Relaxed structures from a DFT study of interstitial Si in AlSb (F-43m)

They can include metastable forms and reference structures, such as a clean host or a free molecule. Learned potentials proposed many of the starting structures, and made any amorphous part.

A periodic cell (Al27Sb27Si, charge +2), relaxed in r2SCAN+rVV10:
55
Lattice="9.2372 0 -9.2372 0 9.2372 -9.2372 9.2372 9.2372 0" pbc="T T T"
Al 15.391 15.396 -18.451
Al 18.401 18.393 -18.362
Al 12.375 12.362 -18.344
Sb 10.763 10.751 -16.872
Sb 13.888 13.903 -16.846
Sb 16.881 16.886 -16.828
Al 9.263 6.165 -15.33
Al 12.344 9.215 -15.323
Al 6.163 9.274 -15.344
Al 15.396 12.305 -15.33
Al 12.29 15.406 -15.343
Sb 13.918 16.894 -13.854
Sb 10.775 7.706 -13.789
Sb 7.713 10.778 -13.794
Sb 13.855 10.795 -13.793
Sb 10.786 13.857 -13.804
Sb 16.901 13.91 -13.823
Al 12.342 6.162 -12.28
Al 9.25 9.249 -12.253
Al 15.383 9.214 -12.279
Al 6.175 12.342 -12.291
Al 12.304 12.312 -12.256
Al 18.414 12.364 -12.321
Al 9.206 15.379 -12.298
Al 12.381 18.397 -12.334
Al 6.157 6.162 -12.223
Sb 10.774 4.616 -10.718
Sb 7.705 7.713 -10.728
Sb 13.845 7.708 -10.712
Sb 4.623 10.767 -10.737
Sb 10.774 10.786 -10.719
Sb 16.927 10.775 -10.709
Sb 7.703 13.853 -10.714
Sb 13.84 13.855 -10.729
Sb 10.778 16.915 -10.725
Al 6.135 3.106 -9.159
Al 9.209 6.171 -9.159
Al 6.168 9.212 -9.155
Al 12.302 9.247 -9.189
Al 9.241 12.312 -9.184
Al 3.104 6.143 -9.145
Sb 13.844 10.774 -7.654
Sb 7.684 4.629 -7.643
Sb 4.626 7.695 -7.63
Sb 10.779 7.708 -7.649
Sb 7.692 10.797 -7.643
Sb 10.763 13.854 -7.641
Al 3.108 3.106 -6.119
Al 9.206 3.113 -6.098
Al 6.162 6.157 -6.099
Al 9.211 9.221 -6.116
Sb 4.626 4.626 -4.57
Sb 7.69 7.701 -4.571
Sb 10.791 10.775 -4.571
Si 1.559 1.502 -1.478

A periodic cell (Al27Sb27Si, charge +4), relaxed in r2SCAN+rVV10:
55
Lattice="9.2372 0 -9.2372 0 9.2372 -9.2372 9.2372 9.2372 0" pbc="T T T"
Al 12.341 12.342 -18.385
Al 15.387 15.395 -18.408
Si 9.248 9.239 -18.259
Sb 10.8 10.787 -16.827
Sb 13.855 13.895 -16.829
Sb 16.939 16.928 -16.834
Al 9.286 6.158 -15.296
Al 12.318 9.196 -15.277
Al 6.16 9.273 -15.301
Al 9.206 12.308 -15.282
Al 15.386 12.338 -15.329
Al 12.305 15.418 -15.314
Sb 10.78 7.692 -13.76
Sb 7.702 10.765 -13.766
Sb 13.846 10.819 -13.796
Sb 10.778 13.88 -13.785
Sb 16.911 13.874 -13.806
Sb 13.833 16.953 -13.787
Al 9.311 3.203 -12.274
Al 6.167 6.199 -12.265
Al 12.31 6.153 -12.257
Al 15.263 9.177 -12.256
Al 6.166 12.288 -12.258
Al 9.231 9.223 -12.245
Al 3.147 9.314 -12.236
Al 12.268 12.298 -12.247
Al 9.164 15.312 -12.236
Sb 13.866 13.845 -10.792
Sb 10.818 4.641 -10.666
Sb 7.7 7.697 -10.72
Sb 13.816 7.662 -10.677
Sb 17.017 10.675 -10.718
Sb 4.635 10.813 -10.664
Sb 10.757 10.763 -10.725
Sb 7.653 13.831 -10.686
Sb 10.721 16.959 -10.617
Al 6.12 3.138 -9.172
Al 9.242 6.192 -9.192
Al 6.186 9.225 -9.2
Al 12.271 9.233 -9.194
Al 9.229 12.284 -9.206
Al 3.184 6.06 -9.112
Sb 7.759 4.579 -7.686
Sb 4.614 7.745 -7.651
Sb 13.904 10.724 -7.715
Sb 7.648 10.816 -7.653
Sb 10.731 13.855 -7.674
Sb 10.778 7.693 -7.625
Al 3.225 3.175 -6.278
Al 6.051 6.005 -6.264
Al 9.211 9.264 -6.211
Sb 7.595 7.635 -4.619
Sb 10.838 10.873 -4.644
Sb 4.623 4.602 -4.531
Al 9.282 9.213 -3.23

A periodic cell (Al27Sb27Si), relaxed in r2SCAN+rVV10:
55
Lattice="9.2372 0 -9.2372 0 9.2372 -9.2372 9.2372 9.2372 0" pbc="T T T"
Al 15.373 15.382 -18.419
Sb 10.725 10.821 -16.928
Sb 13.825 13.802 -16.939
Sb 16.906 16.923 -16.876
Al 12.272 9.217 -15.414
Al 12.355 15.379 -15.355
Al 9.202 6.135 -15.332
Al 6.161 9.242 -15.338
Al 15.389 12.336 -15.348
Sb 13.768 10.803 -13.88
Sb 10.797 7.654 -13.829
Sb 7.799 10.741 -13.848
Sb 16.954 13.804 -13.76
Sb 10.759 13.907 -13.815
Sb 13.889 16.925 -13.805
Al 6.179 6.142 -12.266
Al 9.289 9.199 -12.265
Al 15.19 9.189 -12.31
Al 12.274 12.332 -12.286
Al 6.406 12.361 -12.306
Al 3.259 9.332 -12.199
Al 18.31 12.163 -12.103
Sb 5.009 10.759 -10.768
Sb 13.764 13.934 -10.758
Sb 10.765 4.572 -10.71
Sb 7.785 7.621 -10.732
Sb 13.764 7.62 -10.721
Sb 10.778 10.779 -10.722
Sb 16.544 10.761 -10.681
Sb 7.796 13.943 -10.686
Sb 10.784 17.072 -10.708
Al 3.232 12.146 -9.343
Al 3.06 6.241 -9.172
Al 12.266 9.197 -9.179
Al 18.291 9.336 -9.241
Al 9.284 12.337 -9.162
Al 9.225 6.078 -9.133
Al 6.366 9.191 -9.141
Al 15.152 12.358 -9.134
Sb 7.605 4.585 -7.655
Sb 4.666 7.743 -7.668
Sb 10.753 7.66 -7.614
Sb 13.756 10.736 -7.592
Sb 7.786 10.81 -7.572
Sb 10.805 13.897 -7.624
Al 3.088 3.11 -6.066
Al 9.225 3.124 -6.13
Al 6.15 6.177 -6.094
Al 9.28 9.231 -6.03
Sb 4.698 4.581 -4.537
Sb 7.655 7.741 -4.54
Sb 10.814 10.821 -4.495
Al 3.069 6.066 -3.062
Al 9.271 6.258 -3.026
Si 1.544 1.663 -1.469

A periodic cell (Al27Sb27Si, atomic moments summing to 0.8 μB), relaxed in r2SCAN+rVV10:
55
Lattice="9.2372 0 -9.2372 0 9.2372 -9.2372 9.2372 9.2372 0" pbc="T T T"
Al 15.378 15.387 -18.413
Sb 10.747 10.779 -16.86
Sb 13.826 13.836 -16.907
Sb 16.911 16.91 -16.853
Al 12.326 9.238 -15.35
Al 12.316 15.385 -15.357
Al 9.232 6.145 -15.322
Al 6.159 9.239 -15.34
Al 9.21 12.322 -15.331
Al 15.397 12.345 -15.334
Sb 10.762 7.733 -13.826
Sb 7.699 10.78 -13.8
Sb 13.873 10.776 -13.809
Sb 10.794 13.836 -13.818
Sb 16.966 13.838 -13.765
Sb 13.879 16.911 -13.827
Al 6.172 6.149 -12.265
Al 12.348 6.255 -12.294
Al 15.419 9.242 -12.262
Al 9.238 9.251 -12.257
Al 6.158 12.319 -12.297
Al 12.328 12.303 -12.265
Al 9.207 15.312 -12.284
Al 12.293 18.377 -12.253
Al 9.32 3.109 -12.185
Sb 4.622 10.776 -10.762
Sb 10.774 4.831 -10.718
Sb 7.665 7.737 -10.733
Sb 13.881 7.735 -10.71
Sb 10.776 10.787 -10.72
Sb 16.94 10.779 -10.685
Sb 7.666 13.832 -10.709
Sb 13.882 13.835 -10.733
Sb 10.772 16.784 -10.72
Al 6.161 3.081 -9.158
Al 12.243 3.113 -9.25
Al 3.1 6.071 -9.159
Al 6.133 9.239 -9.175
Al 12.314 9.251 -9.18
Al 9.223 12.301 -9.176
Al 9.258 18.384 -9.185
Al 9.197 6.259 -9.15
Sb 4.602 7.683 -7.655
Sb 7.701 4.643 -7.644
Sb 10.783 7.734 -7.614
Sb 7.677 10.778 -7.631
Sb 13.861 10.781 -7.646
Sb 10.755 13.833 -7.623
Al 3.104 3.08 -6.118
Al 6.153 6.163 -6.104
Al 9.224 9.243 -6.085
Sb 4.607 4.64 -4.565
Sb 7.704 7.683 -4.554
Sb 10.808 10.784 -4.579
Si 1.569 1.561 -1.478

A periodic cell (Al27Sb27Si, charge -2), relaxed in r2SCAN+rVV10:
55
Lattice="9.2372 0 -9.2372 0 9.2372 -9.2372 9.2372 9.2372 0" pbc="T T T"
Al 15.393 15.383 -18.458
Sb 16.963 16.931 -17.031
Sb 13.844 13.909 -16.906
Sb 9.78 10.299 -15.863
Al 6.246 9.249 -15.423
Al 15.389 12.339 -15.395
Sb 10.893 7.672 -13.907
Sb 13.848 10.758 -13.911
Sb 10.822 13.935 -13.854
Sb 16.955 13.882 -13.879
Sb 13.885 17.001 -13.855
Sb 7.553 10.851 -13.733
Al 9.276 9.254 -12.469
Al 12.326 12.309 -12.366
Al 9.232 3.104 -12.303
Al 6.168 6.177 -12.334
Al 3.065 9.208 -12.266
Al 9.232 15.36 -12.32
Al 6.028 12.282 -12.183
Sb 10.75 4.665 -10.756
Sb 13.864 7.687 -10.793
Sb 7.71 7.77 -10.841
Sb 10.767 10.782 -10.832
Sb 7.668 13.846 -10.783
Sb 13.866 13.85 -10.809
Sb 10.732 16.859 -10.802
Sb 4.518 10.771 -10.67
Sb 16.992 10.764 -10.747
Al 9.222 6.252 -9.274
Al 12.335 9.269 -9.276
Al 9.236 12.316 -9.259
Al 15.415 12.312 -9.262
Al 12.336 15.391 -9.255
Al 6.133 9.207 -9.238
Al 0.204 9.351 -9.189
Al 12.208 3.184 -9.113
Si 2.443 10.215 -8.599
Sb 7.678 4.697 -7.766
Sb 4.679 7.613 -7.667
Sb 10.778 7.758 -7.709
Sb 7.68 10.786 -7.713
Sb 13.882 10.784 -7.702
Sb 10.791 13.837 -7.712
Al 3.086 9.332 -6.367
Al 3.096 3.081 -6.151
Al 0.021 6.188 -6.187
Al 12.338 6.248 -6.15
Al 6.182 6.122 -6.143
Al 9.232 9.278 -6.145
Al 9.041 3.356 -5.987
Sb 4.637 4.604 -4.59
Sb 7.711 7.694 -4.618
Sb 10.793 10.79 -4.588
Al 3.069 6.126 -3.079
Al 6.172 9.248 -3.08

A periodic cell (Al27Sb27Si, charge -1, atomic moments summing to 0.4 μB), relaxed in r2SCAN+rVV10:
55
Lattice="9.2372 0 -9.2372 0 9.2372 -9.2372 9.2372 9.2372 0" pbc="T T T"
Al 15.385 15.393 -18.463
Sb 16.952 16.935 -16.995
Sb 13.839 13.894 -16.911
Sb 9.799 10.326 -15.946
Al 6.219 9.256 -15.404
Al 15.387 12.333 -15.397
Sb 10.859 7.689 -13.88
Sb 13.836 10.751 -13.918
Sb 16.946 13.881 -13.881
Sb 13.882 16.986 -13.853
Sb 10.823 13.927 -13.836
Sb 7.581 10.847 -13.735
Al 9.263 9.255 -12.399
Al 12.324 12.295 -12.354
Al 9.23 3.105 -12.319
Al 6.167 6.17 -12.33
Al 3.092 9.242 -12.283
Al 9.232 15.383 -12.308
Al 6.065 12.314 -12.21
Sb 10.74 4.668 -10.775
Sb 13.865 7.702 -10.787
Sb 7.699 7.755 -10.825
Sb 10.772 10.786 -10.801
Sb 16.978 10.77 -10.768
Sb 13.865 13.839 -10.812
Sb 7.68 13.865 -10.77
Sb 10.783 16.876 -10.808
Sb 4.568 10.798 -10.702
Al 9.23 6.246 -9.267
Al 12.335 9.264 -9.257
Al 15.407 12.306 -9.26
Al 12.234 3.177 -9.182
Al 3.107 6.136 -9.245
Al 6.144 9.227 -9.24
Al 0.14 9.289 -9.245
Al 9.233 12.321 -9.247
Si 2.425 10.201 -8.577
Sb 7.662 4.702 -7.777
Sb 4.696 7.61 -7.687
Sb 10.781 7.748 -7.703
Sb 7.684 10.789 -7.706
Sb 13.878 10.788 -7.694
Sb 10.791 13.841 -7.704
Al 3.101 9.246 -6.336
Al 0.025 6.184 -6.176
Al 12.334 6.23 -6.152
Al 9.236 9.271 -6.15
Al 3.093 3.083 -6.146
Al 6.181 6.126 -6.135
Al 9.008 3.386 -5.976
Sb 4.628 4.616 -4.594
Sb 7.714 7.698 -4.619
Sb 10.788 10.79 -4.597
Al 3.077 6.145 -3.075
Al 6.164 9.244 -3.092

A periodic cell (Al27Sb27Si, charge +1, atomic moments summing to 0.4 μB), relaxed in r2SCAN+rVV10:
55
Lattice="9.2372 0 -9.2372 0 9.2372 -9.2372 9.2372 9.2372 0" pbc="T T T"
Al 15.389 15.393 -18.434
Sb 10.749 10.789 -16.87
Sb 13.865 13.866 -16.878
Sb 16.892 16.915 -16.847
Al 9.24 6.157 -15.339
Al 12.315 9.214 -15.349
Al 6.157 9.267 -15.34
Al 9.215 12.344 -15.329
Al 15.395 12.311 -15.342
Al 12.313 15.395 -15.343
Sb 10.785 7.677 -13.8
Sb 7.747 10.754 -13.806
Sb 13.82 10.799 -13.824
Sb 10.77 13.881 -13.801
Sb 16.917 13.873 -13.808
Sb 13.897 16.915 -13.832
Al 3.179 9.238 -12.279
Al 9.267 9.219 -12.253
Al 15.306 9.205 -12.288
Al 6.269 12.335 -12.285
Al 12.292 12.325 -12.268
Al 18.375 12.277 -12.263
Al 9.234 15.431 -12.272
Al 6.163 6.16 -12.243
Sb 10.769 4.595 -10.724
Sb 7.742 7.665 -10.722
Sb 13.812 7.664 -10.718
Sb 4.775 10.768 -10.743
Sb 10.775 10.784 -10.722
Sb 16.784 10.772 -10.701
Sb 7.74 13.888 -10.702
Sb 13.81 13.891 -10.74
Sb 10.778 16.991 -10.717
Al 3.084 6.195 -9.165
Al 6.25 9.205 -9.155
Al 12.286 9.221 -9.189
Al 18.374 9.239 -9.162
Al 3.172 12.272 -9.189
Al 9.261 12.324 -9.173
Al 15.283 12.338 -9.162
Al 9.212 6.112 -9.143
Sb 7.648 4.593 -7.642
Sb 4.644 7.715 -7.643
Sb 10.766 7.678 -7.643
Sb 7.734 10.796 -7.617
Sb 13.806 10.757 -7.639
Sb 10.783 13.88 -7.643
Al 3.097 3.106 -6.114
Al 6.156 6.16 -6.099
Al 9.241 9.215 -6.087
Sb 4.662 4.592 -4.561
Sb 7.674 7.713 -4.558
Sb 10.803 10.792 -4.564
Al 3.099 6.113 -3.06
Si 1.542 1.637 -1.47

A periodic cell (Al27Sb27Si, charge +3, atomic moments summing to 0.4 μB), relaxed in r2SCAN+rVV10:
55
Lattice="9.2372 0 -9.2372 0 9.2372 -9.2372 9.2372 9.2372 0" pbc="T T T"
Al 12.326 12.334 -18.4
Al 15.391 15.402 -18.409
Si 9.234 9.247 -18.329
Sb 10.771 10.777 -16.853
Sb 16.947 16.953 -16.854
Sb 13.857 13.881 -16.846
Al 9.275 6.167 -15.309
Al 12.31 9.203 -15.296
Al 6.165 9.272 -15.308
Al 9.207 12.311 -15.295
Al 15.391 12.333 -15.331
Al 12.315 15.413 -15.323
Sb 10.781 7.695 -13.765
Sb 7.706 10.768 -13.769
Sb 13.846 10.81 -13.801
Sb 10.793 13.866 -13.793
Sb 16.92 13.877 -13.808
Sb 13.858 16.942 -13.799
Al 9.282 3.158 -12.266
Al 6.168 6.183 -12.259
Al 12.315 6.156 -12.254
Al 15.309 9.193 -12.264
Al 6.172 12.295 -12.251
Al 9.192 15.324 -12.251
Al 9.235 9.224 -12.245
Al 3.145 9.279 -12.246
Al 12.284 12.297 -12.244
Sb 13.854 13.853 -10.771
Sb 10.802 4.638 -10.685
Sb 7.699 7.698 -10.721
Sb 13.833 7.678 -10.69
Sb 4.631 10.807 -10.679
Sb 10.761 10.766 -10.723
Sb 16.947 10.759 -10.69
Sb 7.667 13.844 -10.69
Sb 10.769 16.935 -10.635
Al 9.239 6.184 -9.193
Al 6.183 9.233 -9.197
Al 12.281 9.232 -9.195
Al 9.23 12.29 -9.202
Al 6.092 3.133 -9.123
Al 3.16 6.064 -9.096
Sb 7.747 4.598 -7.668
Sb 13.87 10.73 -7.679
Sb 10.73 13.848 -7.656
Sb 4.618 7.746 -7.648
Sb 10.785 7.687 -7.639
Sb 7.664 10.809 -7.649
Al 3.204 3.167 -6.243
Al 6.055 6.021 -6.23
Al 9.224 9.247 -6.19
Sb 7.61 7.622 -4.641
Sb 10.844 10.848 -4.641
Sb 4.622 4.603 -4.522
Al 9.263 9.227 -3.17

A periodic cell (Al27Sb27Si, charge +2), relaxed in r2SCAN+rVV10:
55
Lattice="9.2372 0 -9.2372 0 9.2372 -9.2372 9.2372 9.2372 0" pbc="T T T"
Al 12.304 12.299 -18.458
Al 15.373 15.368 -18.456
Sb 10.756 10.764 -16.935
Sb 13.833 13.839 -16.927
Sb 16.924 16.905 -16.936
Al 6.179 9.194 -15.36
Al 12.251 9.228 -15.358
Al 9.227 12.276 -15.37
Al 15.362 12.3 -15.399
Al 12.302 15.371 -15.391
Al 9.207 6.175 -15.342
Sb 13.834 10.763 -13.857
Sb 16.899 13.832 -13.859
Sb 10.75 13.853 -13.852
Sb 13.825 16.919 -13.854
Sb 10.757 7.682 -13.819
Sb 7.689 10.754 -13.841
Al 12.28 6.148 -12.283
Al 6.166 6.178 -12.328
Al 3.082 9.228 -12.309
Al 9.215 9.218 -12.303
Al 15.345 9.222 -12.312
Al 6.174 12.268 -12.285
Al 12.252 12.266 -12.326
Al 18.449 12.328 -12.308
Sb 10.766 4.587 -10.762
Sb 7.695 7.676 -10.772
Sb 13.851 7.67 -10.765
Sb 10.759 10.739 -10.768
Sb 16.926 10.748 -10.816
Sb 4.595 10.76 -10.762
Sb 7.686 13.85 -10.759
Sb 13.826 13.84 -10.79
Sb 10.671 16.993 -10.829
Al 9.244 6.152 -9.251
Al 6.168 9.22 -9.264
Al 9.212 12.26 -9.257
Al 15.418 12.256 -9.261
Al 12.184 15.478 -9.335
Al 12.277 9.186 -9.248
Al 18.424 9.253 -9.208
Si 4.453 4.649 -7.78
Sb 7.7 4.599 -7.705
Sb 4.582 7.686 -7.694
Sb 10.759 7.672 -7.679
Sb 13.839 10.723 -7.691
Sb 7.671 10.757 -7.681
Sb 10.754 13.817 -7.662
Al 9.212 9.21 -6.172
Al 6.186 6.151 -6.109
Al 12.276 12.198 -6.063
Sb 4.594 4.587 -4.583
Sb 7.675 7.714 -4.604
Sb 10.703 10.718 -4.567
Al 9.19 6.122 -3.095

A periodic cell (Al27Sb27Si), relaxed in r2SCAN+rVV10:
55
Lattice="9.2372 0 -9.2372 0 9.2372 -9.2372 9.2372 9.2372 0" pbc="T T T"
Sb 13.895 13.875 -17.082
Sb 16.971 16.893 -16.974
Sb 10.764 10.821 -16.945
Al 12.329 9.335 -15.384
Al 12.316 15.241 -15.387
Al 15.419 18.378 -15.424
Sb 7.662 10.715 -13.871
Sb 13.863 10.916 -13.851
Sb 17.105 13.866 -13.909
Sb 13.859 16.897 -13.853
Sb 10.821 7.763 -13.85
Sb 10.621 13.873 -13.811
Si 13.872 13.993 -13.84
Al 9.214 9.214 -12.304
Al 15.39 9.329 -12.321
Al 15.397 15.219 -12.322
Al 12.286 18.378 -12.294
Al 12.238 12.383 -12.242
Sb 10.79 4.647 -10.786
Sb 7.661 7.637 -10.817
Sb 13.849 7.762 -10.818
Sb 4.602 10.714 -10.811
Sb 16.948 10.829 -10.767
Sb 7.661 13.816 -10.807
Sb 10.741 10.754 -10.746
Sb 10.734 16.893 -10.744
Sb 13.807 13.869 -10.616
Al 6.173 9.215 -9.263
Al 9.235 0.021 -9.239
Al 6.151 3.052 -9.17
Al 9.237 6.177 -9.239
Al 12.3 9.219 -9.217
Al 9.24 12.336 -9.237
Al 3.051 6.198 -9.131
Sb 7.687 4.648 -7.689
Sb 10.806 7.648 -7.665
Sb 4.625 7.764 -7.658
Sb 13.869 10.715 -7.665
Sb 7.732 10.754 -7.735
Sb 10.814 13.817 -7.666
Al 9.17 3.053 -6.153
Al 0.115 6.197 -6.189
Al 9.257 9.22 -6.172
Al 6.24 12.386 -6.238
Al 3.109 3.035 -6.132
Al 6.146 6.177 -6.148
Sb 4.621 4.62 -4.618
Sb 7.654 7.763 -4.625
Sb 10.813 10.717 -4.609
Al 6.131 3.031 -3.105
Al 0.074 3.051 -3.087
Al 3.092 6.176 -3.092
Al 9.121 6.193 -3.055
Al 3.084 3.051 -0.063
Al 6.179 6.194 -0.107

A periodic cell (Al64Sb64Si, charge +2), relaxed in r2SCAN+rVV10:
129
Lattice="-12.3163 0 12.3163 0 12.3163 12.3163 -12.3163 12.3163 0" pbc="T T T"
Al -3.102 3.106 0.029
Al -6.16 6.152 0.008
Al -9.205 9.214 0.034
Al -3.097 0.011 3.094
Al -0.033 3.11 3.098
Al -9.228 6.154 3.078
Al -3.095 6.172 3.093
Al -12.304 9.218 3.098
Al -6.143 9.221 3.097
Al -9.206 12.283 3.103
Sb -4.621 4.613 4.617
Sb -7.703 7.696 4.622
Sb -10.78 10.773 4.626
Sb -13.854 13.851 4.623
Al -6.14 0.009 6.138
Al -9.204 3.107 6.135
Al -12.302 6.171 6.143
Al -6.143 6.17 6.146
Al -3.093 9.222 6.144
Al -3.079 3.085 6.157
Al -0.01 6.154 6.156
Al -15.393 9.238 6.162
Al -9.23 9.233 6.166
Al -12.313 12.318 6.164
Al -6.161 12.307 6.163
Al -9.244 15.389 6.17
Sb -7.684 4.63 7.685
Sb -10.781 7.694 7.706
Sb -4.616 7.697 7.704
Sb -13.852 10.776 7.693
Sb -7.699 10.776 7.702
Sb -16.928 13.847 7.697
Sb -10.78 13.851 7.702
Sb -13.854 16.929 7.697
Al -6.136 3.106 9.203
Al -15.414 6.172 9.247
Al -9.204 6.171 9.215
Al -3.076 6.151 9.229
Al -12.316 9.242 9.236
Al -6.159 9.235 9.231
Al -0.034 9.214 9.202
Al -15.384 12.314 9.237
Al -9.24 12.314 9.237
Al -3.101 12.283 9.21
Al -12.316 15.391 9.236
Al -6.174 15.391 9.24
Al -9.244 18.464 9.241
Al -18.46 9.217 9.251
Si -10.759 1.513 10.784
Sb -10.777 4.631 10.782
Sb -13.857 7.701 10.768
Sb -7.696 7.7 10.786
Sb -16.929 10.776 10.769
Sb -10.779 10.776 10.769
Sb -4.625 10.775 10.784
Sb -19.996 13.85 10.775
Sb -13.85 13.851 10.773
Sb -7.706 13.854 10.775
Sb -16.928 16.927 10.782
Sb -10.778 16.927 10.774
Sb -13.853 20.006 10.78
Al -12.348 6.176 12.346
Al -6.136 6.172 12.306
Al -15.393 9.237 12.323
Al -9.242 9.244 12.309
Al -3.095 9.217 12.304
Al -18.453 12.282 12.348
Al -12.314 12.312 12.31
Al -6.173 12.316 12.312
Al -15.382 15.387 12.31
Al -9.24 15.392 12.313
Al -12.311 18.462 12.31
Al -21.489 15.457 12.384
Al -12.383 24.566 12.38
Sb -16.937 7.699 13.85
Sb -10.779 13.853 13.846
Sb -13.854 16.932 13.849
Sb -13.873 4.632 13.868
Sb -10.771 7.702 13.852
Sb -19.999 10.762 13.872
Sb -13.854 10.78 13.851
Sb -7.703 10.774 13.853
Sb -4.628 13.849 13.85
Sb -23.095 13.851 13.877
Sb -16.93 13.864 13.855
Sb -7.702 16.93 13.851
Sb -19.967 16.982 13.901
Sb -16.931 20.011 13.866
Sb -10.783 20.007 13.855
Sb -13.903 23.045 13.904
Al -9.249 6.175 15.411
Al -12.323 9.239 15.39
Al -6.162 9.239 15.389
Al -15.393 12.308 15.394
Al -9.241 12.318 15.382
Al -18.457 15.383 15.414
Al -12.313 15.39 15.381
Al -6.161 15.4 15.391
Al -15.388 18.465 15.392
Sb -13.851 7.7 16.932
Sb -16.935 10.784 16.937
Sb -10.772 10.779 16.927
Sb -7.699 13.849 16.927
Sb -20.014 13.864 16.942
Sb -13.855 13.865 16.93
Sb -23.086 16.932 16.939
Sb -16.934 16.942 16.938
Sb -10.784 16.93 16.927
Sb -20.005 20.015 16.934
Sb -13.863 20.011 16.937
Sb -16.933 23.083 16.932
Al -9.25 9.22 18.455
Al -12.346 12.285 18.453
Al -15.412 15.382 18.462
Al -18.482 18.468 18.48
Sb -13.871 10.766 19.999
Sb -16.941 13.863 20.018
Sb -10.774 13.853 19.995
Sb -20.022 16.935 20.015
Sb -13.897 16.978 19.973
Sb -23.089 20.008 20.012
Sb -16.938 20.014 20.005
Sb -19.965 23.044 19.964
Al -12.378 15.453 21.495
Al -21.489 24.564 21.485
Sb -13.875 13.85 23.096
Sb -16.942 16.931 23.085
Sb -20.018 20.005 23.089
Sb -23.093 23.07 23.093

A periodic cell (Al64Sb64Si), relaxed in r2SCAN+rVV10:
129
Lattice="-12.3163 0 12.3163 0 12.3163 12.3163 -12.3163 12.3163 0" pbc="T T T"
Al -6.211 3.099 3.13
Al -9.236 6.187 3.085
Sb -4.611 4.628 4.623
Sb -7.678 7.712 4.618
Sb -10.77 10.782 4.581
Sb -13.816 13.852 4.575
Al -3.012 3.097 6.111
Al -9.244 9.239 6.14
Al -12.297 12.314 6.138
Al -6.216 12.322 6.108
Al -9.223 3.11 6.201
Al -6.137 6.175 6.163
Al -15.387 9.233 6.157
Al -18.454 12.316 6.162
Sb -16.828 13.84 7.628
Sb -7.623 4.598 7.719
Sb -10.76 7.675 7.686
Sb -4.608 7.716 7.705
Sb -13.816 10.758 7.682
Sb -7.715 10.777 7.684
Sb -10.777 13.863 7.685
Sb -13.831 16.959 7.692
Al -9.218 6.115 9.211
Al -3.016 6.22 9.235
Al -18.454 9.244 9.232
Al -12.29 9.214 9.234
Al -6.218 9.198 9.228
Al -15.337 12.307 9.225
Al -9.247 12.317 9.229
Al -3.3 12.264 9.189
Al -18.248 15.439 9.183
Al -12.302 15.409 9.233
Al -6.201 15.415 9.225
Al -21.384 12.449 9.348
Si -10.773 1.696 10.79
Sb -10.775 4.6 10.778
Sb -13.817 7.658 10.768
Sb -7.731 7.659 10.784
Sb -16.83 10.713 10.755
Sb -4.714 10.713 10.795
Sb -10.772 10.769 10.776
Sb -19.592 13.843 10.768
Sb -13.829 13.862 10.778
Sb -7.716 13.862 10.774
Sb -16.837 17 10.79
Sb -10.772 16.956 10.775
Sb -13.807 20.073 10.785
Al -21.363 15.262 12.158
Al -12.331 6.116 12.344
Al -18.527 6.219 12.322
Al -15.328 9.198 12.323
Al -9.255 9.216 12.321
Al -3.089 9.246 12.318
Al -21.556 9.309 12.326
Al -12.298 12.318 12.321
Al -6.206 12.308 12.327
Al -15.341 15.415 12.328
Al -9.241 15.41 12.318
Al -18.467 18.464 12.314
Al -12.292 18.507 12.322
Al -18.246 12.264 12.36
Al -3.293 15.439 12.368
Sb -13.924 4.599 13.837
Sb -16.936 7.718 13.849
Sb -19.958 10.818 13.826
Sb -23.108 13.885 13.793
Sb -20.009 16.904 13.824
Sb -16.931 20.006 13.849
Sb -13.861 23.118 13.833
Sb -10.787 7.674 13.866
Sb -13.832 10.779 13.867
Sb -7.726 10.759 13.872
Sb -4.715 13.841 13.924
Sb -16.836 13.879 13.913
Sb -10.766 13.863 13.864
Sb -13.814 16.957 13.871
Sb -7.71 16.954 13.862
Sb -10.764 20.058 13.859
Al -21.559 12.319 15.332
Al -12.324 3.114 15.355
Al -15.409 6.175 15.394
Al -12.303 9.24 15.411
Al -18.463 9.261 15.393
Al -15.33 12.324 15.444
Al -9.246 12.317 15.414
Al -3.086 12.318 15.389
Al -18.463 15.397 15.384
Al -12.287 15.408 15.415
Al -21.53 18.458 15.375
Al -15.391 18.474 15.395
Al -18.466 21.549 15.391
Al -12.343 21.567 15.387
Sb -13.867 7.713 16.936
Sb -16.929 10.799 16.936
Sb -20.056 13.873 16.888
Sb -16.929 16.93 16.93
Sb -23.104 16.956 16.915
Sb -20.004 20.008 16.925
Sb -13.85 20.003 16.94
Sb -16.926 23.09 16.933
Sb -10.775 10.783 16.968
Sb -13.805 13.873 16.981
Sb -7.726 13.852 16.979
Sb -10.756 16.953 16.955
Al -12.306 6.191 18.469
Al -15.398 9.26 18.479
Al -12.301 12.319 18.536
Al -21.572 15.41 18.454
Al -15.4 15.399 18.482
Al -18.466 18.473 18.469
Al -12.33 18.454 18.495
Al -21.515 21.57 18.481
Sb -13.902 10.818 20.044
Sb -17.025 13.879 19.953
Sb -13.854 16.903 20.045
Sb -20.043 16.959 19.998
Sb -16.925 20.009 20.012
Sb -23.092 20.06 20.011
Sb -19.997 23.121 20.037
Sb -10.756 13.885 20.081
Al -12.302 9.31 21.545
Al -21.566 18.507 21.549
Al -15.397 18.465 21.552
Al -12.495 15.264 21.712
Sb -14.267 13.841 23.098
Sb -17.022 17.001 23.079
Sb -20.049 20.073 23.086
Sb -23.087 23.194 23.095
Al -12.48 12.447 24.523
